Relaxed structures: MgPb3Sn2Te6

In MgPb3Sn2Te6, one Te atom in 18 (next to 3 Pb and 3 Sn) was replaced by S, Sb or Bi. All runs used one cell of 36 atoms, in which the atoms and the lattice relaxed.

MgPb3Sn2Te6 (P-1), relaxed in r2SCAN:
{"group": "P-1", "cell": {"a": 4.518, "b": 9.06, "c": 10.101, "alpha": 103.3, "beta": 102.88, "gamma": 90.19}, "sites": [["Mg", "1c", 0, 0.5, 0], ["Pb", "1a", 0, 0, 0], ["Pb", "2i", 0.3328, 0.6662, 0.6663], ["Sn", "2i", 0.3348, 0.1692, 0.6698], ["Te", "2i", 0.1577, 0.5844, 0.3148], ["Te", "2i", 0.1685, 0.0797, 0.3373], ["Te", "2i", 0.4997, 0.7317, 0.0004]]}

MgPb3Sn2Te6 (P-1), relaxed in PBEsol:
{"group": "P-1", "cell": {"a": 4.463, "b": 8.935, "c": 9.975, "alpha": 103.28, "beta": 102.87, "gamma": 90.2}, "sites": [["Mg", "1c", 0, 0.5, 0], ["Pb", "1a", 0, 0, 0], ["Pb", "2i", 0.3322, 0.6661, 0.6648], ["Sn", "2i", 0.3349, 0.1687, 0.6697], ["Te", "2i", 0.1587, 0.5843, 0.3167], ["Te", "2i", 0.1685, 0.079, 0.3376], ["Te", "2i", 0.5, 0.7318, 0.0006]]}

MgPb3Sn2Te6 (P-1), relaxed in HSE06:
{"group": "P-1", "cell": {"a": 4.509, "b": 9.041, "c": 10.069, "alpha": 103.35, "beta": 102.9, "gamma": 90.15}, "sites": [["Mg", "1c", 0, 0.5, 0], ["Pb", "1a", 0, 0, 0], ["Pb", "2i", 0.3324, 0.6661, 0.6664], ["Sn", "2i", 0.3343, 0.1693, 0.6697], ["Te", "2i", 0.1572, 0.584, 0.3139], ["Te", "2i", 0.1685, 0.0799, 0.3377], ["Te", "2i", 0.5, 0.7318, 0.9999]]}

S substituting for Te (next to 3 Pb and 3 Sn) in MgPb3Sn2Te6 (P-1), 1 in 18, relaxed in r2SCAN:
36
Lattice="-2.1133 4.4733 8.7874 -7.6897 2.2708 -8.8264 -9.8058 -6.7481 -0.0025" pbc="T T T"
Sn -11.291 0.007 -7.327
Te -8.269 0.046 -6.481
Pb -14.93 -2.302 -5.867
Te -11.657 -2.227 -5.17
Mg -8.73 -2.224 -4.407
Mg -8.717 2.263 -4.416
Te -15.626 -0.046 -3.806
Te -5.844 2.302 -3.651
Pb -12.372 -4.504 -2.918
Pb -12.359 0.003 -2.946
Te -9.223 0.013 -2.402
Te -9.24 4.502 -2.42
Sn -6.169 0.01 -1.462
Sn -16.057 -2.081 -1.359
Te -12.949 -2.229 -0.729
Te -3.089 0.008 -0.711
Te -12.945 2.239 -0.738
Pb -9.801 -2.257 -0.03
Pb -19.454 -0.003 -0.028
Pb -9.807 2.245 -0.033
S -16.558 0.039 0.413
Te -6.663 -2.282 0.651
Te -6.665 2.271 0.659
Sn -13.389 -0.021 1.498
Sn -3.602 2.246 1.481
Te -10.377 -4.508 2.323
Te -10.456 0 2.296
Pb -7.193 0.001 2.947
Pb -7.271 4.504 3
Te -13.776 -2.268 3.632
Te -4.004 -0.001 3.627
Mg -10.867 -2.282 4.381
Te -7.935 2.285 5.038
Pb -4.699 2.227 5.894
Te -11.34 -0.022 6.381
Sn -8.381 -0.267 7.521

S substituting for Te (next to 3 Pb and 3 Sn) in MgPb3Sn2Te6 (P-1), 1 in 18, relaxed in PBEsol:
36
Lattice="-2.0968 4.4206 8.6384 -7.5728 2.2366 -8.6592 -9.6778 -6.6689 0.0102" pbc="T T T"
Sn -11.128 0.017 -7.196
Te -8.144 0.029 -6.335
Pb -14.676 -2.327 -5.842
Te -11.511 -2.213 -5.058
Mg -8.62 2.237 -4.329
Te -15.385 -0.07 -3.689
Te -5.745 2.296 -3.544
Pb -12.218 -4.444 -2.875
Pb -12.215 0.001 -2.901
Te -9.077 0.002 -2.332
Te -9.104 4.454 -2.342
Sn -6.086 0.01 -1.45
Sn -15.832 -2.104 -1.335
Te -12.778 -2.215 -0.687
Te -3.005 0.007 -0.665
Te -12.773 2.216 -0.699
Pb -9.678 -2.217 -0.004
Pb -19.201 -0.011 0.021
Pb -9.677 2.208 -0.008
S -16.235 0.029 0.573
Te -6.567 -2.248 0.654
Te -6.573 2.236 0.687
Sn -13.383 -0.012 1.412
Sn -3.545 2.217 1.451
Te -10.238 -4.453 2.316
Te -10.338 -0.007 2.279
Pb -7.174 -0.018 2.884
Pb -7.142 4.469 2.912
Te -13.621 -2.237 3.592
Te -3.963 -0.003 3.584
Mg -10.721 -2.234 4.316
Mg -10.702 2.202 4.308
Te -7.821 2.23 5.017
Pb -4.657 2.21 5.758
Te -11.19 -0.028 6.309
Sn -8.254 -0.235 7.341

S substituting for Te (next to 3 Pb and 3 Sn) in MgPb3Sn2Te6 (P-1), 1 in 18, relaxed in HSE06:
36
Lattice="-2.1125 4.4673 8.7742 -7.6618 2.2625 -8.8044 -9.7768 -6.7333 0.0007" pbc="T T T"
Sn -11.256 0.005 -7.31
Te -8.237 0.033 -6.46
Pb -14.882 -2.291 -5.846
Te -11.608 -2.23 -5.149
Mg -8.705 -2.217 -4.396
Mg -8.693 2.254 -4.404
Te -15.584 -0.049 -3.791
Te -5.833 2.289 -3.638
Pb -12.336 -4.495 -2.915
Pb -12.318 0.003 -2.941
Te -9.196 0.012 -2.388
Te -9.213 4.489 -2.408
Sn -6.148 0.021 -1.449
Sn -16.01 -2.051 -1.347
Te -12.908 -2.229 -0.72
Te -3.078 0.004 -0.706
Te -12.903 2.232 -0.728
Pb -9.775 -2.249 -0.022
Pb -19.398 0.002 -0.022
Pb -9.778 2.24 -0.025
S -16.5 0.041 0.408
Te -6.641 -2.284 0.664
Te -6.64 2.262 0.667
Sn -13.359 -0.016 1.49
Sn -3.592 2.246 1.478
Te -10.341 -4.504 2.324
Te -10.428 -0.006 2.296
Pb -7.177 0.015 2.939
Pb -7.262 4.487 3.023
Te -13.728 -2.265 3.636
Te -3.989 -0.004 3.627
Mg -10.842 -2.276 4.378
Te -7.923 2.268 5.048
Pb -4.684 2.229 5.879
Te -11.316 -0.021 6.376
Sn -8.359 -0.245 7.497

Sb substituting for Te (next to 3 Pb and 3 Sn) in MgPb3Sn2Te6 (P-1), 1 in 18, relaxed in r2SCAN:
36
Lattice="-2.1328 4.4617 8.8171 -7.6834 2.2481 -8.8289 -9.8302 -6.73 0.013" pbc="T T T"
Sn -11.291 -0.001 -7.333
Te -8.261 0.011 -6.463
Pb -14.952 -2.3 -5.912
Te -11.647 -2.237 -5.167
Mg -8.745 2.244 -4.403
Te -15.649 -0.003 -3.67
Te -5.826 2.248 -3.669
Pb -12.381 -0.017 -2.963
Pb -12.405 -4.491 -2.936
Te -9.239 -0.005 -2.377
Te -9.232 4.477 -2.388
Sn -6.196 -0.007 -1.484
Sn -16.091 -2.197 -1.391
Te -12.975 -2.24 -0.708
Te -3.152 0.009 -0.719
Te -12.974 2.238 -0.725
Pb -9.829 -2.238 0.009
Pb -19.579 -0.028 0.039
Pb -9.83 2.212 0.002
Te -6.662 -2.253 0.698
Sb -16.484 -0.016 0.695
Te -6.657 2.23 0.687
Sn -13.552 -0.025 1.461
Sn -3.602 2.226 1.491
Te -10.4 -4.482 2.372
Te -10.387 -0.007 2.353
Pb -7.27 4.511 2.944
Pb -7.313 -0.018 2.969
Te -13.794 -2.251 3.657
Te -3.954 0.001 3.658
Mg -10.887 -2.254 4.424
Mg -10.873 2.208 4.416
Te -7.952 2.225 5.144
Pb -4.715 2.221 5.871
Te -11.374 -0.014 6.442
Sn -8.395 -0.122 7.403

Sb substituting for Te (next to 3 Pb and 3 Sn) in MgPb3Sn2Te6 (P-1), 1 in 18, relaxed in PBEsol:
36
Lattice="-2.0947 4.4208 8.6852 -7.5917 2.2267 -8.7074 -9.6992 -6.666 0.0009" pbc="T T T"
Sn -11.151 0.009 -7.235
Te -8.161 0.005 -6.371
Pb -14.733 -2.271 -5.865
Te -11.516 -2.215 -5.09
Mg -8.633 2.224 -4.358
Te -15.435 -0.019 -3.633
Te -5.748 2.236 -3.611
Pb -12.261 -4.443 -2.903
Pb -12.236 -0.012 -2.917
Te -9.121 4.43 -2.356
Te -9.121 -0.009 -2.346
Sn -6.114 0 -1.49
Sn -15.867 -2.177 -1.425
Te -12.818 -2.227 -0.686
Te -3.112 0.008 -0.693
Te -12.818 2.213 -0.708
Pb -9.692 -2.217 -0.01
Pb -19.319 -0.018 0.005
Pb -9.692 2.205 -0.017
Te -6.57 -2.235 0.671
Sb -16.259 -0.02 0.661
Te -6.569 2.202 0.676
Sn -13.347 -0.012 1.438
Sn -3.554 2.212 1.475
Te -10.262 -4.446 2.333
Te -10.259 -0.012 2.31
Pb -7.178 -0.014 2.888
Pb -7.144 4.471 2.869
Te -13.623 -2.235 3.605
Te -3.925 -0.009 3.618
Mg -10.735 -2.228 4.336
Mg -10.723 2.194 4.329
Te -7.835 2.19 5.069
Pb -4.659 2.209 5.787
Te -11.226 -0.014 6.343
Sn -8.263 -0.108 7.251

Sb substituting for Te (next to 3 Pb and 3 Sn) in MgPb3Sn2Te6 (P-1), 1 in 18, relaxed in HSE06:
36
Lattice="-2.1342 4.456 8.7487 -7.668 2.2597 -8.7628 -9.8184 -6.7392 0.0263" pbc="T T T"
Sn -11.268 0.009 -7.273
Te -8.249 0.017 -6.414
Pb -14.946 -2.309 -5.847
Te -11.626 -2.239 -5.123
Mg -8.739 2.249 -4.372
Te -15.629 -0.008 -3.619
Te -5.822 2.26 -3.633
Pb -12.36 -4.489 -2.904
Pb -12.347 -0.021 -2.934
Te -9.225 -0.004 -2.352
Te -9.211 4.485 -2.36
Sn -6.19 -0.02 -1.459
Sn -16.067 -2.205 -1.393
Te -12.964 -2.24 -0.693
Te -3.152 0.011 -0.71
Te -12.955 2.238 -0.726
Pb -9.814 -2.24 0.019
Pb -19.558 -0.022 0.036
Pb -9.817 2.217 0.004
Te -6.661 -2.253 0.706
Sb -16.464 -0.033 0.693
Te -6.654 2.223 0.69
Sn -13.523 -0.031 1.464
Sn -3.599 2.225 1.47
Te -10.379 -0.007 2.34
Te -10.391 -4.487 2.365
Pb -7.312 -0.024 2.945
Pb -7.27 4.521 2.92
Te -13.78 -2.256 3.647
Te -3.95 -0.004 3.631
Mg -10.882 -2.262 4.4
Mg -10.857 2.211 4.383
Te -7.937 2.219 5.108
Pb -4.717 2.218 5.825
Te -11.358 -0.022 6.405
Sn -8.375 -0.133 7.362

Bi substituting for Te (next to 3 Pb and 3 Sn) in MgPb3Sn2Te6 (P-1), 1 in 18, relaxed in r2SCAN:
36
Lattice="-2.145 4.4857 8.8122 -7.7071 2.2516 -8.8146 -9.8569 -6.7442 0.009" pbc="T T T"
Pb -7.681 2.24 -8.776
Sn -11.334 -0.007 -7.32
Te -8.295 0.01 -6.453
Pb -15.023 -2.276 -5.86
Te -11.678 -2.242 -5.16
Mg -8.784 2.25 -4.395
Te -15.703 0.029 -3.654
Te -5.844 2.248 -3.668
Pb -12.445 -4.499 -2.934
Pb -12.402 -0.009 -2.946
Te -9.262 0.001 -2.368
Te -9.258 4.491 -2.383
Sn -16.127 -2.231 -1.431
Sn -6.219 0.001 -1.446
Te -13.005 -2.246 -0.704
Te -3.165 0.008 -0.721
Te -13.016 2.254 -0.725
Pb -9.864 -2.242 0.01
Pb -9.865 2.231 -0.003
Te -6.686 -2.256 0.683
Bi -16.534 0.012 0.697
Te -6.686 2.242 0.684
Sn -13.524 -0.017 1.494
Sn -3.618 2.243 1.497
Te -10.408 0.004 2.349
Te -10.439 -4.488 2.37
Pb -7.319 -0.016 2.949
Pb -7.323 4.505 2.969
Te -13.83 -2.246 3.654
Te -3.975 0.001 3.654
Mg -10.927 -2.248 4.421
Mg -10.928 2.227 4.419
Te -7.981 2.227 5.148
Pb -4.709 2.233 5.877
Te -11.409 0.005 6.435
Sn -8.426 -0.064 7.343

Bi substituting for Te (next to 3 Pb and 3 Sn) in MgPb3Sn2Te6 (P-1), 1 in 18, relaxed in PBEsol:
36
Lattice="-2.1065 4.4307 8.6957 -7.6098 2.2296 -8.7109 -9.7219 -6.6685 0.0022" pbc="T T T"
Sn -11.178 0.005 -7.242
Te -8.19 0.006 -6.373
Pb -14.794 -2.238 -5.814
Te -11.545 -2.216 -5.09
Mg -8.661 2.227 -4.359
Te -15.476 0.011 -3.624
Te -5.764 2.226 -3.614
Pb -12.284 -4.442 -2.912
Pb -12.255 -0.009 -2.917
Te -9.141 4.436 -2.357
Te -9.142 -0.003 -2.339
Sn -15.898 -2.206 -1.452
Sn -6.14 0.001 -1.46
Te -12.844 -2.226 -0.686
Te -3.13 0.004 -0.697
Te -12.851 2.221 -0.706
Pb -9.72 -2.221 -0.008
Pb -19.412 -0.01 0.008
Pb -9.719 2.218 -0.017
Te -6.597 -2.236 0.676
Bi -16.303 0.004 0.669
Te -6.595 2.211 0.675
Sn -13.319 -0.008 1.461
Sn -3.565 2.218 1.47
Te -10.298 -4.444 2.337
Te -10.274 -0.003 2.317
Pb -7.185 -0.012 2.889
Pb -7.181 4.454 2.897
Te -13.661 -2.233 3.613
Te -3.942 -0.007 3.619
Mg -10.768 -2.224 4.345
Mg -10.767 2.206 4.34
Te -7.858 2.2 5.077
Pb -4.654 2.211 5.795
Te -11.259 -0.004 6.352
Sn -8.285 -0.051 7.23

Bi substituting for Te (next to 3 Pb and 3 Sn) in MgPb3Sn2Te6 (P-1), 1 in 18, relaxed in HSE06:
36
Lattice="-2.1384 4.4726 8.7658 -7.6797 2.2569 -8.7734 -9.8319 -6.7496 0.0203" pbc="T T T"
Pb -17.486 -4.492 -8.728
Sn -11.293 0.005 -7.282
Te -8.265 0.01 -6.415
Pb -14.982 -2.292 -5.82
Te -11.638 -2.244 -5.127
Mg -8.761 2.249 -4.378
Te -15.662 -0.001 -3.63
Te -5.841 2.259 -3.639
Pb -12.382 -4.493 -2.913
Pb -12.363 -0.013 -2.926
Te -9.23 4.485 -2.366
Te -9.245 -0.001 -2.35
Sn -16.077 -2.247 -1.443
Sn -6.204 -0.019 -1.438
Te -12.977 -2.249 -0.698
Te -3.166 0.008 -0.713
Te -12.975 2.248 -0.728
Pb -9.831 -2.249 0.013
Pb -9.828 2.228 0
Te -6.672 -2.259 0.698
Bi -16.483 -0.026 0.693
Te -6.667 2.227 0.692
Sn -13.475 -0.026 1.497
Sn -3.608 2.24 1.478
Te -10.376 -0.005 2.343
Te -10.41 -4.495 2.365
Pb -7.295 -0.027 2.936
Pb -7.292 4.512 2.939
Te -3.959 -0.001 3.638
Te -13.788 -2.257 3.654
Mg -10.902 -2.26 4.406
Mg -10.889 2.221 4.394
Te -7.961 2.214 5.121
Pb -4.713 2.229 5.843
Te -11.382 -0.013 6.414
Sn -8.377 -0.075 7.324
